Relaxed structures from a DFT study of Si on Ta's site in Ta3N5 (Cmcm)

They can include metastable forms and reference structures, such as a clean host or a free molecule. Learned potentials proposed many of the starting structures, and made any amorphous part.

A periodic cell (N50SiTa29, charge -1), relaxed in r2SCAN:
80
Lattice="0 -10.2616 0 0 0 10.2984 -9.6807 -5.1308 0" pbc="T T T"
Ta -7.757 -11.635 0.614
Ta -3.882 -11.641 0.584
Ta -5.803 -6.511 0.585
Ta -1.927 -6.506 0.613
Ta -0.005 -1.369 0.621
N -5.815 -12.238 0.732
N -7.748 -7.108 0.733
N -3.878 -7.106 0.73
N -0.006 -7.101 0.749
N -1.949 -1.976 0.734
N -7.744 -9.776 1.203
N -3.879 -9.787 1.194
N -5.821 -4.655 1.195
N -1.948 -4.645 1.204
N -0.007 -9.798 1.263
N -7.743 -12.713 2.539
N -1.96 -7.587 2.544
Ta -3.883 -8.255 2.56
Ta -0.023 -8.263 2.63
Ta -7.753 -8.235 2.566
N -5.809 -7.554 2.552
Ta -5.837 -3.123 2.564
Ta -1.963 -3.108 2.571
N -3.891 -2.419 2.556
N -0.011 -2.419 2.571
N -7.701 -9.759 3.906
N -3.864 -9.79 3.898
N -5.817 -4.657 3.898
N -1.986 -4.628 3.91
N -0.005 -9.644 4.118
N -0.006 -6.899 4.213
N -5.839 -12.256 4.39
N -7.739 -7.08 4.36
N -3.857 -7.122 4.382
N -1.948 -1.949 4.367
Ta -7.793 -11.626 4.517
Ta -3.895 -11.639 4.513
Ta -5.793 -6.503 4.517
Ta -1.9 -6.495 4.522
Ta -0.005 -1.321 4.522
Ta -7.723 -8.877 5.744
Ta -3.76 -8.887 5.742
Ta -5.929 -3.75 5.746
Ta -1.959 -3.746 5.751
Si -9.678 -14.148 5.885
N -7.925 -13.474 5.851
N -5.77 -8.313 5.886
N -1.76 -8.343 5.855
N -9.677 -8.225 5.861
N -3.906 -3.183 5.884
N -3.833 -10.744 6.35
N -7.769 -10.739 6.356
N -9.676 -5.573 6.393
N -5.857 -5.611 6.352
N -1.913 -5.609 6.359
N -9.677 -13.083 7.687
N -5.862 -12.957 7.653
Ta -7.786 -12.287 7.702
Ta -3.875 -12.295 7.677
N -7.735 -7.818 7.696
N -3.818 -7.833 7.662
Ta -5.792 -7.164 7.679
Ta -1.882 -7.163 7.706
Ta -9.672 -7.092 7.671
N -1.937 -2.68 7.69
N -3.886 -10.751 9.039
N -5.798 -5.62 9.039
N -7.793 -10.752 9.051
N -1.903 -5.621 9.054
N -0.001 -0.484 9.089
N -7.749 -13.424 9.528
N -5.799 -8.302 9.492
N -1.932 -8.293 9.529
N -3.886 -3.172 9.486
N -0.004 -3.168 9.51
Ta -7.762 -8.893 9.653
Ta -3.869 -8.901 9.656
Ta -0.002 -8.897 9.686
Ta -5.822 -3.772 9.663
Ta -1.93 -3.763 9.659

A periodic cell (N100SiTa59, charge +1), relaxed in r2SCAN:
160
Lattice="5.8084 -5.1308 10.2984 5.8084 -5.1308 -10.2984 13.553 5.1308 0" pbc="T T T"
Ta 15.483 -1.354 -9.678
N 13.543 -1.952 -9.532
N 5.803 -4.861 -8.616
Ta 9.669 -3.081 -7.72
Ta 13.548 -3.094 -7.722
N 11.591 -2.409 -7.713
N 15.465 -2.405 -7.727
N 5.807 -4.944 -7.168
N 9.654 -4.624 -6.382
N 13.548 -4.64 -6.381
N 15.522 0.513 -6.377
N 9.65 -1.96 -5.873
N 13.546 -1.958 -5.906
N 17.418 -1.956 -5.946
N 21.309 -1.957 -5.95
Ta 9.678 -6.48 -5.802
Ta 11.618 -1.364 -5.756
Ta 15.498 -1.349 -5.789
Ta 19.362 -1.293 -5.792
N 5.806 -2.345 -5.701
Ta 7.735 -1.426 -5.72
Ta 17.428 -3.723 -4.559
Ta 9.625 -3.754 -4.523
Ta 13.544 -3.747 -4.54
N 19.363 -3.01 -4.455
Ta 15.555 1.371 -4.511
N 11.61 -3.152 -4.391
N 15.497 -3.153 -4.401
N 13.568 2.001 -4.356
N 3.926 -3.218 -4.305
N 7.695 -3.217 -4.314
Si 5.812 -3.534 -4.241
N 19.36 -0.192 -4.195
N 9.678 -5.609 -3.942
N 13.576 -5.608 -3.938
N 7.773 -0.489 -3.905
N 11.63 -0.469 -3.921
N 15.484 -0.477 -3.932
N 11.62 -7.833 -2.568
Ta 9.616 -7.112 -2.608
Ta 13.628 -7.126 -2.603
N 5.816 -2.739 -2.62
N 9.698 -2.679 -2.572
N 13.565 -2.704 -2.58
N 17.445 -2.636 -2.608
N 21.265 -2.615 -2.62
Ta 3.832 -2.01 -2.553
Ta 7.8 -2.016 -2.556
Ta 11.641 -2.013 -2.585
Ta 15.498 -2.001 -2.588
Ta 19.346 -1.883 -2.629
N 11.618 2.465 -2.568
N 15.477 2.478 -2.557
Ta 13.54 3.154 -2.58
N 19.365 -0.421 -1.282
N 9.682 -5.6 -1.236
N 13.571 -5.609 -1.237
N 17.438 -5.59 -1.23
N 21.269 -5.595 -1.229
N 3.912 -0.468 -1.208
N 7.752 -0.472 -1.21
N 11.633 -0.481 -1.229
N 15.481 -0.476 -1.229
N 19.364 -3.092 -0.854
Ta 11.617 -8.756 -0.825
N 9.646 -8.291 -0.801
N 13.578 -8.296 -0.786
N 11.631 -3.163 -0.77
N 15.51 -3.159 -0.775
N 3.877 -3.141 -0.756
N 7.762 -3.143 -0.752
N 9.675 1.989 -0.767
N 13.552 1.992 -0.743
Ta 9.701 -3.752 -0.609
Ta 13.567 -3.758 -0.624
Ta 5.819 -3.703 -0.641
Ta 17.445 -3.736 -0.634
Ta 21.275 -3.744 -0.634
Ta 7.746 1.38 -0.616
Ta 11.6 1.369 -0.617
Ta 15.499 1.372 -0.606
Ta 9.674 -6.506 0.596
Ta 13.562 -6.506 0.6
Ta 17.429 -6.476 0.609
Ta 3.876 -1.351 0.64
Ta 7.766 -1.353 0.633
Ta 11.63 -1.368 0.613
Ta 15.496 -1.373 0.612
Ta 19.366 -1.342 0.583
Ta 13.549 3.682 0.617
N 11.614 -7.233 0.686
N 21.301 -1.949 0.746
N 15.483 -7.078 0.76
N 5.825 -1.959 0.76
N 9.698 -1.978 0.771
N 13.566 -1.983 0.765
N 17.447 -1.956 0.756
N 11.592 3.15 0.759
N 15.509 3.152 0.763
N 9.715 -4.664 1.222
N 13.533 -4.664 1.218
N 5.814 -4.637 1.205
N 17.461 -4.621 1.211
N 21.291 -4.612 1.212
N 3.858 0.511 1.234
N 7.752 0.499 1.232
N 11.589 0.475 1.214
N 15.523 0.472 1.216
N 13.551 2.562 2.53
Ta 11.614 -8.18 2.589
N 9.699 -7.466 2.585
N 13.528 -7.47 2.587
Ta 5.82 -3.112 2.555
Ta 9.707 -3.135 2.582
Ta 13.552 -3.14 2.58
Ta 17.436 -3.104 2.576
Ta 21.305 -3.085 2.574
N 15.502 -2.453 2.575
N 3.9 -2.414 2.569
N 7.764 -2.445 2.576
N 11.632 -2.444 2.576
N 19.39 -2.397 2.581
Ta 11.612 2.013 2.568
Ta 15.488 2.015 2.568
N 5.825 -4.658 3.921
N 9.783 -4.692 3.931
N 13.467 -4.692 3.934
N 17.435 -4.637 3.926
N 11.604 0.486 3.919
N 15.503 0.485 3.919
N 5.819 -1.968 4.385
N 9.694 -1.98 4.384
N 13.563 -1.981 4.381
N 17.438 -1.956 4.393
N 21.331 -1.964 4.43
Ta 7.755 -1.363 4.514
Ta 11.629 -1.362 4.532
Ta 15.489 -1.365 4.535
Ta 9.693 -6.557 4.579
Ta 19.369 -1.383 4.553
Ta 9.704 -3.778 5.748
Ta 5.817 -3.746 5.712
Ta 15.485 1.404 5.732
Ta 13.557 -3.777 5.758
Ta 17.44 -3.748 5.77
N 3.872 -3.158 5.907
N 7.756 -3.166 5.908
N 11.628 -3.158 5.913
N 15.496 -3.154 5.906
N 9.665 -5.616 6.393
N 11.671 -0.454 6.365
N 15.453 -0.452 6.367
N 19.359 -0.454 6.399
N 9.707 -2.668 7.711
N 13.56 -2.692 7.717
Ta 11.649 -1.988 7.712
Ta 15.484 -1.994 7.715
N 19.353 -0.426 9.204
N 11.624 -3.135 9.535
Ta 9.702 -3.751 9.682

A periodic cell (N100SiTa59, charge +3), relaxed in r2SCAN:
160
Lattice="5.8084 -5.1308 10.2984 5.8084 -5.1308 -10.2984 13.553 5.1308 0" pbc="T T T"
Ta 15.494 -1.383 -9.68
N 13.553 -1.965 -9.536
N 5.829 -4.63 -9.017
Ta 9.676 -3.115 -7.723
Ta 13.531 -3.124 -7.723
N 11.602 -2.432 -7.72
N 15.471 -2.449 -7.734
N 5.81 -4.778 -6.364
N 9.643 -4.641 -6.375
N 13.542 -4.644 -6.374
N 15.516 0.491 -6.379
Ta 19.363 -1.662 -5.953
N 9.669 -1.969 -5.9
N 13.545 -1.964 -5.912
N 17.401 -1.958 -5.935
N 21.333 -1.961 -5.939
Ta 9.702 -6.488 -5.767
N 5.807 -2.083 -5.801
Ta 7.773 -1.35 -5.769
Ta 11.613 -1.364 -5.764
Ta 15.468 -1.362 -5.769
N 5.811 -4.799 -5.1
Ta 9.61 -3.753 -4.528
Ta 13.524 -3.757 -4.531
Ta 17.399 -3.746 -4.511
Ta 15.564 1.375 -4.533
N 3.94 -3.158 -4.366
N 7.676 -3.155 -4.365
N 11.594 -3.16 -4.395
N 15.488 -3.162 -4.391
Si 5.809 -3.148 -4.37
N 19.367 -2.989 -4.355
N 13.577 1.976 -4.39
N 9.671 -5.614 -3.93
N 13.542 -5.61 -3.928
N 7.805 -0.46 -3.934
N 11.625 -0.472 -3.931
N 15.517 -0.48 -3.932
N 5.807 -2.655 -2.682
N 11.625 -7.847 -2.568
Ta 9.696 -7.141 -2.573
Ta 13.565 -7.141 -2.586
N 9.682 -2.681 -2.589
N 13.55 -2.695 -2.583
N 17.408 -2.705 -2.55
Ta 3.813 -1.981 -2.561
Ta 7.807 -1.976 -2.564
Ta 11.627 -2.005 -2.599
Ta 15.481 -2.007 -2.578
N 11.625 2.431 -2.575
N 15.486 2.441 -2.582
Ta 13.547 3.114 -2.595
N 21.324 -2.708 -2.548
Ta 19.366 -2.171 -2.358
N 19.363 -0.505 -1.362
N 9.677 -5.607 -1.227
N 13.56 -5.604 -1.231
N 17.391 -5.617 -1.221
N 21.341 -5.619 -1.223
N 3.869 -0.468 -1.22
N 7.756 -0.466 -1.221
N 11.635 -0.474 -1.235
N 15.47 -0.479 -1.229
N 13.562 -8.277 -0.759
N 3.889 -3.157 -0.795
N 7.727 -3.154 -0.799
N 11.601 -3.15 -0.775
N 15.463 -3.156 -0.755
N 9.688 1.98 -0.761
N 13.566 1.984 -0.755
N 9.715 -8.292 -0.748
Ta 5.809 -3.767 -0.671
N 19.366 -3.233 -0.743
Ta 11.649 -8.882 -0.639
Ta 13.525 -3.752 -0.624
Ta 17.348 -3.792 -0.595
Ta 21.385 -3.794 -0.599
Ta 9.669 -3.746 -0.623
Ta 7.749 1.385 -0.617
Ta 11.625 1.372 -0.636
Ta 15.498 1.37 -0.629
Ta 9.66 -6.469 0.608
Ta 13.581 -6.472 0.601
Ta 17.428 -6.51 0.625
Ta 3.889 -1.357 0.613
Ta 7.737 -1.36 0.617
Ta 11.607 -1.375 0.599
Ta 15.485 -1.379 0.613
Ta 13.565 3.766 0.603
N 5.814 -2.004 0.726
N 9.672 -1.974 0.746
N 17.428 -1.977 0.742
N 21.299 -1.972 0.741
Ta 19.358 -1.385 0.657
N 11.621 -7.072 0.756
N 15.489 -7.104 0.762
N 13.547 -1.96 0.755
N 11.631 3.168 0.772
N 15.502 3.167 0.765
N 5.814 -4.657 1.147
N 17.401 -4.654 1.234
N 21.327 -4.655 1.232
N 9.657 -4.635 1.219
N 13.548 -4.635 1.22
N 3.891 0.486 1.227
N 7.724 0.485 1.224
N 11.573 0.477 1.214
N 15.55 0.477 1.213
Ta 11.623 -8.163 2.468
N 19.372 -2.41 2.539
Ta 11.548 1.972 2.536
Ta 15.575 1.978 2.538
N 13.563 2.601 2.547
N 9.692 -7.537 2.577
N 13.543 -7.534 2.584
Ta 5.833 -3.129 2.565
Ta 9.685 -3.098 2.574
Ta 13.542 -3.099 2.572
Ta 17.412 -3.111 2.576
Ta 21.308 -3.114 2.569
N 3.907 -2.446 2.554
N 7.747 -2.424 2.565
N 11.615 -2.41 2.573
N 15.491 -2.42 2.571
N 5.829 -4.656 3.906
N 9.729 -4.643 3.911
N 13.514 -4.64 3.914
N 17.428 -4.641 3.92
N 11.608 0.498 3.945
N 15.517 0.497 3.943
N 5.814 -1.98 4.367
N 9.684 -1.96 4.385
N 13.559 -1.955 4.381
N 17.435 -1.963 4.378
N 21.306 -1.972 4.384
Ta 9.653 -6.483 4.528
Ta 7.75 -1.362 4.529
Ta 11.623 -1.358 4.533
Ta 15.491 -1.362 4.534
Ta 19.363 -1.374 4.543
Ta 5.823 -3.756 5.75
Ta 17.447 -3.75 5.759
Ta 9.689 -3.748 5.761
Ta 13.562 -3.743 5.762
Ta 15.519 1.382 5.784
N 3.878 -3.162 5.912
N 7.747 -3.152 5.902
N 11.623 -3.144 5.907
N 15.501 -3.137 5.902
N 9.624 -5.597 6.363
N 11.653 -0.458 6.386
N 15.457 -0.459 6.385
N 19.357 -0.477 6.371
N 9.684 -2.696 7.718
N 13.559 -2.692 7.722
Ta 11.623 -2.013 7.72
Ta 15.492 -2.018 7.718
N 19.378 -0.477 9.095
N 11.62 -3.152 9.535
Ta 9.689 -3.744 9.679

A periodic cell (N100SiTa59, atomic moments summing to 0.8 μB), relaxed in r2SCAN:
160
Lattice="5.8084 -5.1308 10.2984 5.8084 -5.1308 -10.2984 13.553 5.1308 0" pbc="T T T"
Ta 15.486 -1.361 -9.685
N 13.549 -1.962 -9.531
N 5.798 -4.652 -9.066
Ta 9.66 -3.114 -7.716
Ta 13.537 -3.1 -7.714
N 11.599 -2.409 -7.71
N 15.478 -2.422 -7.718
N 9.625 -4.649 -6.371
N 13.529 -4.64 -6.369
N 15.543 0.479 -6.373
N 5.808 -4.565 -6.285
N 9.632 -2.003 -5.872
N 13.532 -1.96 -5.89
N 17.413 -1.967 -5.919
N 21.297 -1.969 -5.918
Ta 9.672 -6.492 -5.76
Ta 7.689 -1.36 -5.765
Ta 11.578 -1.386 -5.756
Ta 15.481 -1.366 -5.762
Ta 19.355 -1.363 -5.789
Si 5.809 -3.948 -4.622
Ta 9.531 -3.748 -4.516
Ta 13.509 -3.748 -4.521
Ta 17.418 -3.74 -4.528
Ta 15.635 1.38 -4.518
N 4.138 -3.212 -4.392
N 7.48 -3.212 -4.39
N 11.557 -3.187 -4.391
N 15.479 -3.162 -4.387
N 19.357 -3.088 -4.419
N 13.61 1.934 -4.389
N 9.617 -5.605 -3.92
N 13.537 -5.603 -3.917
N 7.748 -0.483 -3.921
N 11.603 -0.489 -3.917
N 15.54 -0.476 -3.92
N 19.358 -0.422 -3.93
N 11.611 -7.831 -2.571
Ta 9.668 -7.142 -2.568
Ta 13.55 -7.142 -2.567
N 9.621 -2.731 -2.612
N 13.533 -2.691 -2.585
N 17.431 -2.679 -2.581
N 21.28 -2.682 -2.579
Ta 3.94 -2.003 -2.562
Ta 7.682 -2.001 -2.561
Ta 11.582 -2.04 -2.596
Ta 15.49 -2.014 -2.579
Ta 19.357 -1.918 -2.61
N 11.64 2.436 -2.583
N 15.551 2.397 -2.612
Ta 13.592 3.088 -2.591
N 5.81 -2.585 -2.369
N 9.672 -5.609 -1.225
N 13.55 -5.602 -1.226
N 17.426 -5.599 -1.222
N 21.291 -5.605 -1.225
N 3.878 -0.47 -1.207
N 7.739 -0.468 -1.207
N 11.595 -0.482 -1.232
N 15.493 -0.482 -1.224
N 19.36 -0.449 -1.205
N 9.671 -8.291 -0.765
N 13.552 -8.285 -0.76
N 15.485 -3.156 -0.769
N 11.602 -3.149 -0.774
N 19.355 -3.133 -0.766
N 9.689 1.976 -0.765
N 13.569 1.973 -0.775
N 3.861 -3.149 -0.715
N 7.759 -3.145 -0.713
Ta 11.613 -8.891 -0.613
Ta 9.668 -3.762 -0.606
Ta 13.545 -3.751 -0.618
Ta 5.811 -3.718 -0.601
Ta 17.438 -3.741 -0.621
Ta 21.276 -3.743 -0.624
Ta 7.747 1.379 -0.608
Ta 11.626 1.37 -0.627
Ta 15.503 1.367 -0.611
Ta 9.68 -6.502 0.626
Ta 13.548 -6.495 0.624
Ta 17.42 -6.486 0.619
Ta 3.868 -1.364 0.631
Ta 7.751 -1.36 0.635
Ta 11.616 -1.363 0.61
Ta 15.489 -1.372 0.619
Ta 19.364 -1.359 0.621
Ta 13.552 3.769 0.608
N 11.614 -7.099 0.743
N 15.491 -7.091 0.756
N 5.81 -1.954 0.79
N 9.686 -1.96 0.779
N 13.552 -1.969 0.76
N 17.427 -1.967 0.771
N 21.292 -1.971 0.757
N 11.615 3.164 0.758
N 15.485 3.165 0.775
N 9.687 -4.645 1.232
N 13.543 -4.638 1.227
N 17.436 -4.635 1.229
N 21.284 -4.644 1.225
N 3.868 0.493 1.235
N 7.753 0.499 1.239
N 11.635 0.489 1.22
N 15.483 0.481 1.228
N 5.812 -4.648 1.263
N 9.666 -7.559 2.55
N 13.562 -7.556 2.548
Ta 11.613 -8.235 2.591
Ta 5.812 -3.119 2.588
Ta 9.684 -3.106 2.591
Ta 13.554 -3.107 2.586
Ta 17.431 -3.111 2.586
Ta 21.309 -3.122 2.581
N 3.872 -2.434 2.585
N 7.747 -2.419 2.59
N 11.622 -2.418 2.587
N 15.497 -2.419 2.586
N 19.374 -2.418 2.593
Ta 11.606 2.027 2.572
Ta 15.49 2.023 2.579
N 13.546 2.723 2.583
N 5.836 -4.66 3.945
N 17.412 -4.655 3.929
N 9.662 -4.63 3.935
N 13.578 -4.63 3.931
N 11.617 0.492 3.923
N 15.49 0.486 3.928
N 11.615 -6.941 4.217
N 5.801 -1.969 4.408
N 9.682 -1.957 4.404
N 13.562 -1.961 4.402
N 17.447 -1.972 4.411
N 21.343 -2.008 4.426
Ta 9.733 -6.493 4.533
Ta 7.737 -1.361 4.541
Ta 11.623 -1.356 4.538
Ta 15.502 -1.366 4.541
Ta 19.398 -1.395 4.546
Ta 5.812 -3.766 5.778
Ta 9.684 -3.753 5.775
Ta 13.569 -3.751 5.774
Ta 17.463 -3.761 5.771
Ta 15.484 1.386 5.772
N 3.867 -3.166 5.916
N 7.744 -3.154 5.92
N 11.623 -3.153 5.92
N 15.508 -3.154 5.917
N 9.68 -5.616 6.378
N 11.638 -0.464 6.38
N 15.477 -0.469 6.381
N 19.385 -0.494 6.387
N 9.683 -2.69 7.728
N 13.562 -2.692 7.726
Ta 11.625 -2.007 7.728
Ta 15.502 -2.013 7.723
N 19.381 -0.485 9.067
N 11.621 -3.146 9.538
Ta 9.683 -3.749 9.688

A periodic cell (N100SiTa59, charge +2, atomic moments summing to 0.7 μB), relaxed in r2SCAN:
160
Lattice="5.8084 -5.1308 10.2984 5.8084 -5.1308 -10.2984 13.553 5.1308 0" pbc="T T T"
Ta 15.491 -1.38 -9.683
N 13.548 -1.96 -9.541
N 5.825 -4.642 -9.043
Ta 9.667 -3.109 -7.725
Ta 13.532 -3.116 -7.728
N 11.601 -2.429 -7.722
N 15.473 -2.442 -7.742
N 5.812 -4.754 -6.418
N 9.644 -4.64 -6.378
N 13.539 -4.639 -6.379
N 15.519 0.493 -6.381
N 9.671 -1.961 -5.904
N 13.55 -1.959 -5.916
N 17.402 -1.986 -5.946
N 21.328 -1.989 -5.948
Ta 19.363 -1.569 -5.945
Ta 9.691 -6.489 -5.773
N 5.808 -2.097 -5.784
Ta 7.77 -1.356 -5.762
Ta 11.616 -1.362 -5.766
Ta 15.48 -1.361 -5.773
N 5.81 -4.843 -5.06
Ta 9.612 -3.751 -4.533
Ta 13.529 -3.754 -4.536
Ta 17.412 -3.731 -4.526
Ta 15.561 1.377 -4.536
Si 5.809 -3.215 -4.38
N 11.597 -3.158 -4.399
N 15.493 -3.161 -4.392
N 3.922 -3.131 -4.366
N 7.694 -3.13 -4.365
N 19.366 -2.956 -4.352
N 13.577 1.979 -4.395
N 9.66 -5.612 -3.934
N 13.542 -5.605 -3.932
N 11.628 -0.471 -3.932
N 15.523 -0.479 -3.934
N 7.797 -0.45 -3.926
N 5.809 -2.689 -2.688
N 11.623 -7.84 -2.58
Ta 9.699 -7.139 -2.574
Ta 13.56 -7.138 -2.587
N 9.687 -2.683 -2.586
N 13.552 -2.695 -2.586
Ta 3.817 -1.988 -2.575
Ta 7.806 -1.985 -2.576
Ta 11.629 -2.008 -2.598
Ta 15.482 -2.01 -2.58
N 11.622 2.437 -2.582
N 15.484 2.443 -2.58
Ta 13.547 3.119 -2.591
N 17.406 -2.708 -2.547
N 21.326 -2.709 -2.546
Ta 19.367 -2.166 -2.361
N 19.367 -0.507 -1.346
N 9.688 -5.609 -1.227
N 13.548 -5.607 -1.232
N 17.386 -5.614 -1.223
N 21.337 -5.615 -1.228
N 3.877 -0.467 -1.226
N 7.749 -0.465 -1.224
N 11.627 -0.477 -1.238
N 15.479 -0.482 -1.23
N 9.713 -8.29 -0.751
N 13.561 -8.278 -0.766
N 3.886 -3.158 -0.798
N 7.734 -3.155 -0.798
N 11.605 -3.152 -0.776
N 15.464 -3.16 -0.755
N 9.683 1.981 -0.768
N 13.561 1.976 -0.765
Ta 5.811 -3.76 -0.676
N 19.367 -3.235 -0.739
Ta 11.646 -8.886 -0.624
Ta 9.674 -3.753 -0.623
Ta 13.527 -3.761 -0.623
Ta 17.352 -3.789 -0.596
Ta 21.381 -3.789 -0.599
Ta 7.745 1.385 -0.623
Ta 11.62 1.371 -0.638
Ta 15.495 1.37 -0.632
Ta 9.685 -6.478 0.619
Ta 13.558 -6.482 0.612
Ta 17.418 -6.51 0.624
Ta 3.887 -1.355 0.605
Ta 7.74 -1.357 0.61
Ta 11.608 -1.372 0.6
Ta 15.483 -1.375 0.613
Ta 13.562 3.763 0.601
N 5.814 -2.002 0.721
N 9.672 -1.969 0.747
N 17.429 -1.972 0.745
N 21.307 -1.97 0.745
Ta 19.365 -1.384 0.655
N 15.503 3.165 0.747
N 11.622 -7.095 0.76
N 15.481 -7.103 0.762
N 13.546 -1.96 0.754
N 11.624 3.165 0.754
N 5.816 -4.657 1.15
N 17.397 -4.654 1.233
N 21.331 -4.654 1.232
N 9.67 -4.634 1.219
N 13.541 -4.636 1.22
N 3.882 0.488 1.226
N 7.726 0.488 1.221
N 11.585 0.479 1.21
N 15.53 0.479 1.211
Ta 11.622 -8.224 2.539
N 3.899 -2.44 2.547
N 19.373 -2.415 2.545
Ta 11.564 1.99 2.536
Ta 15.552 1.993 2.536
N 13.56 2.65 2.528
N 9.698 -7.522 2.58
N 13.538 -7.522 2.586
Ta 5.825 -3.123 2.56
Ta 9.684 -3.098 2.572
Ta 13.542 -3.1 2.571
Ta 17.414 -3.109 2.574
Ta 21.314 -3.108 2.568
N 7.743 -2.425 2.563
N 11.614 -2.412 2.57
N 15.49 -2.424 2.569
N 5.821 -4.65 3.9
N 9.725 -4.639 3.914
N 13.513 -4.638 3.917
N 17.431 -4.638 3.918
N 11.623 0.499 3.931
N 15.496 0.496 3.93
N 5.807 -1.973 4.365
N 13.557 -1.95 4.377
N 17.433 -1.959 4.376
N 21.306 -1.965 4.382
N 9.681 -1.948 4.379
Ta 9.657 -6.488 4.534
Ta 7.745 -1.358 4.524
Ta 11.621 -1.351 4.532
Ta 15.487 -1.355 4.532
Ta 19.362 -1.368 4.538
Ta 5.817 -3.753 5.748
Ta 9.686 -3.743 5.757
Ta 13.561 -3.741 5.758
Ta 17.447 -3.75 5.758
Ta 15.505 1.398 5.771
N 3.871 -3.161 5.908
N 7.743 -3.148 5.895
N 11.62 -3.141 5.904
N 15.501 -3.138 5.899
N 9.633 -5.585 6.37
N 11.66 -0.453 6.379
N 15.449 -0.455 6.377
N 19.358 -0.473 6.367
N 9.681 -2.687 7.716
N 13.555 -2.683 7.719
Ta 11.62 -2.007 7.714
Ta 15.49 -2.012 7.711
N 19.374 -0.476 9.08
N 11.618 -3.147 9.532
Ta 9.687 -3.746 9.677

A periodic cell (N100SiTa59, charge -1), relaxed in r2SCAN:
160
Lattice="5.8084 -5.1308 10.2984 5.8084 -5.1308 -10.2984 13.553 5.1308 0" pbc="T T T"
Ta 15.489 -1.362 -9.685
N 13.553 -1.961 -9.534
N 5.8 -4.653 -9.067
Ta 9.661 -3.113 -7.717
Ta 13.539 -3.1 -7.717
N 11.602 -2.414 -7.714
N 15.481 -2.427 -7.72
N 9.626 -4.649 -6.369
N 13.532 -4.64 -6.372
N 15.541 0.479 -6.371
N 5.81 -4.564 -6.286
N 9.635 -2 -5.877
N 13.534 -1.961 -5.894
N 17.416 -1.965 -5.919
N 21.3 -1.968 -5.918
Ta 9.675 -6.494 -5.762
Ta 7.692 -1.359 -5.765
Ta 11.579 -1.383 -5.758
Ta 15.483 -1.368 -5.764
Ta 19.358 -1.358 -5.787
Si 5.811 -3.954 -4.62
Ta 9.536 -3.753 -4.518
Ta 13.513 -3.752 -4.524
Ta 17.421 -3.742 -4.53
Ta 15.636 1.374 -4.521
N 4.139 -3.214 -4.39
N 7.484 -3.214 -4.39
N 11.559 -3.19 -4.393
N 15.48 -3.164 -4.389
N 19.36 -3.098 -4.416
N 13.614 1.93 -4.391
N 9.619 -5.608 -3.922
N 13.541 -5.606 -3.918
N 7.749 -0.485 -3.924
N 11.606 -0.491 -3.92
N 15.548 -0.479 -3.922
N 19.363 -0.427 -3.934
N 11.614 -7.828 -2.571
Ta 9.672 -7.146 -2.569
Ta 13.553 -7.145 -2.568
N 9.626 -2.726 -2.609
N 13.537 -2.69 -2.586
N 17.435 -2.678 -2.581
N 21.284 -2.681 -2.58
Ta 3.946 -2.009 -2.562
Ta 7.687 -2.004 -2.562
Ta 11.585 -2.041 -2.596
Ta 15.496 -2.02 -2.58
Ta 19.362 -1.922 -2.613
N 11.645 2.435 -2.583
N 15.552 2.4 -2.609
Ta 13.6 3.086 -2.591
N 5.815 -2.58 -2.37
N 9.678 -5.612 -1.225
N 13.554 -5.604 -1.226
N 17.434 -5.601 -1.225
N 21.297 -5.608 -1.226
N 3.882 -0.473 -1.21
N 7.745 -0.469 -1.208
N 11.601 -0.485 -1.234
N 15.496 -0.486 -1.226
N 19.366 -0.453 -1.207
N 9.674 -8.295 -0.765
N 13.554 -8.289 -0.761
N 11.605 -3.153 -0.773
N 15.489 -3.158 -0.769
N 19.359 -3.135 -0.769
N 9.692 1.973 -0.767
N 13.572 1.969 -0.774
N 3.865 -3.153 -0.72
N 7.761 -3.149 -0.717
Ta 11.616 -8.896 -0.615
Ta 9.671 -3.764 -0.609
Ta 13.549 -3.753 -0.62
Ta 5.814 -3.726 -0.603
Ta 17.442 -3.745 -0.623
Ta 21.279 -3.748 -0.625
Ta 7.751 1.378 -0.612
Ta 11.629 1.366 -0.629
Ta 15.506 1.363 -0.614
Ta 9.681 -6.501 0.624
Ta 13.549 -6.497 0.622
Ta 17.423 -6.487 0.618
Ta 3.871 -1.362 0.629
Ta 7.752 -1.36 0.633
Ta 11.618 -1.363 0.612
Ta 15.493 -1.369 0.618
Ta 19.365 -1.353 0.621
Ta 13.556 3.768 0.611
N 11.615 -7.097 0.745
N 15.493 -7.091 0.756
N 5.812 -1.951 0.788
N 9.688 -1.96 0.776
N 13.555 -1.967 0.76
N 17.429 -1.966 0.768
N 21.293 -1.969 0.757
N 11.618 3.163 0.756
N 15.488 3.164 0.772
N 9.686 -4.646 1.231
N 13.543 -4.64 1.223
N 17.434 -4.636 1.226
N 21.285 -4.645 1.223
N 3.871 0.494 1.234
N 7.751 0.499 1.235
N 11.633 0.489 1.219
N 15.486 0.481 1.228
N 5.811 -4.646 1.26
N 9.669 -7.568 2.549
N 13.563 -7.561 2.548
Ta 11.612 -8.235 2.588
Ta 5.81 -3.119 2.586
Ta 9.683 -3.106 2.588
Ta 13.555 -3.107 2.583
Ta 17.432 -3.11 2.584
Ta 21.308 -3.121 2.579
N 3.873 -2.437 2.583
N 7.749 -2.423 2.588
N 11.623 -2.421 2.583
N 15.497 -2.423 2.583
N 19.373 -2.426 2.591
Ta 11.608 2.027 2.572
Ta 15.489 2.022 2.577
N 13.549 2.715 2.579
N 5.837 -4.658 3.944
N 17.413 -4.654 3.928
N 9.662 -4.63 3.933
N 13.579 -4.631 3.928
N 11.618 0.49 3.923
N 15.493 0.485 3.927
N 11.617 -6.935 4.213
N 5.805 -1.968 4.403
N 9.684 -1.955 4.4
N 13.565 -1.959 4.397
N 17.451 -1.972 4.408
N 21.346 -2.005 4.421
Ta 9.735 -6.492 4.536
Ta 7.74 -1.358 4.539
Ta 11.624 -1.359 4.535
Ta 15.506 -1.367 4.539
Ta 19.401 -1.39 4.545
Ta 5.816 -3.771 5.776
Ta 9.686 -3.757 5.772
Ta 13.573 -3.757 5.77
Ta 17.467 -3.764 5.77
Ta 15.488 1.382 5.77
N 3.872 -3.168 5.914
N 7.748 -3.156 5.918
N 11.627 -3.156 5.917
N 15.51 -3.158 5.915
N 9.688 -5.617 6.376
N 11.641 -0.466 6.376
N 15.485 -0.472 6.379
N 19.39 -0.497 6.386
N 9.687 -2.687 7.727
N 13.566 -2.691 7.724
Ta 11.63 -2.009 7.725
Ta 15.509 -2.017 7.722
N 19.386 -0.487 9.068
N 11.623 -3.149 9.536
Ta 9.685 -3.754 9.685
